Relaxed structures: Ge4SSe3

The amount of Cl in Ge4SSe3 was varied, by putting it in place of one Se atom (site 1 of 3) in cells of 32 and 16 atoms. In each cell the atoms and the lattice relaxed.

Cl substituting for Se (site 1 of 3) in Ge4SSe3 (Pm), 16.7% Cl, relaxed in rVV10:
16
Lattice="-4.5479 -3.822 -0.0429 4.5479 -3.822 0.0429 0.1022 3.822 11.0793" pbc="T T T"
Ge 0.828 -5.733 1.24
Ge 0.729 -1.911 1.403
Se -2.028 -3.834 1.647
Se 2.52 -3.81 1.69
Se 0.088 -5.733 4.047
Se 0.162 -1.911 4.006
Ge -1.654 -3.773 4.228
Ge -1.654 -0.049 4.228
Ge -3.211 -1.911 6.426
Ge 1.51 -1.911 6.959
S -0.111 -3.814 7.218
S -0.111 -0.008 7.218
Cl -2.276 -1.911 9.47
Se 2.176 -1.911 9.552
Ge -0.349 0.166 9.63
Ge 4.199 -0.166 9.673
